Computed properties of Ti2Si3 (Fdd2)

Ti2Si3 was derived from Sc2Si3 (Fdd2) by replacing Sc by Ti.

r2SCAN: meta-GGA DFT (our DFT code), gave the structure
HSE06: hybrid DFT (our DFT code), at the r2SCAN geometry
PBEsol: plane-wave DFT (our DFT code), relaxed for itself

Computing times, on virtual CPUs of a shared AMD EPYC server
Method | k-points | One run
r2SCAN (our DFT code) | 7×7×7 | 70 s on 1 CPU
PBEsol (our DFT code) | 7×7×7 | 47 s on 1 CPU
TM (VASP) | 7×7×7 | not given
rSCAN (VASP) | 7×7×7 | not given
HSE06 (our DFT code) | 7×7×7 | 64 s on 6 CPUs
One run is the wall time to compute the 10-atom cell from scratch, at fixed geometry with those k-points, plus any analysis of its bands, orbitals and charges, which differs between methods.

The resistivity is only the part that phonons cause in a perfect, ordered crystal, by the Boltzmann equation with harmonic phonons and no thermal expansion. In tests, half of 74 compounds measured 1.1 to 2 times r2SCAN's value, or 1.2 to 2.1 times PBEsol's, in part from their defects. A quarter measured more, carbides often several times as much, and a few about a third less than was computed. The mean over directions is the inverse of the mean conductivity, and is near a polycrystal's value. HSE06 tends to make a metal's bands too wide and its moments too large, so a GGA is often nearer to measurement. The density of states is a broadened average over interpolated bands, and can be 20% or more from the value at the Fermi level itself.

data_Ti2Si3
_symmetry_space_group_name_H-M 'Fdd2'
_symmetry_Int_Tables_number 43
_cell_length_a 8.504
_cell_length_b 12.642
_cell_length_c 5.228
_cell_angle_alpha 90
_cell_angle_beta 90
_cell_angle_gamma 90
loop_
_atom_site_label
_atom_site_fract_x
_atom_site_fract_y
_atom_site_fract_z
Si1 0 0 0.1197
Si2 0.0652 0.1138 0.5141
Ti1 0.0645 0.1976 0.0041

At 0 K, r2SCAN finds no imaginary vibration in a supercell of 80 atoms.

Property | r2SCAN | HSE06 | PBEsol
Formation energy (eV/atom) | −0.502 | n/a | −0.612
Volume per atom (Å³) | 14.05 | n/a | 13.89
Resistivity from phonons at 300 K (mean over directions), in μΩ cm | 55.1 | n/a | 54.1
Bulk modulus (GPa) | n/a | n/a | 149
Density of states at E_F (states/eV per atom) | 0.55 | 0.45 | 0.59

It has no band gap in r2SCAN, and the states at the Fermi level are mainly Ti d. It has none in HSE06 either.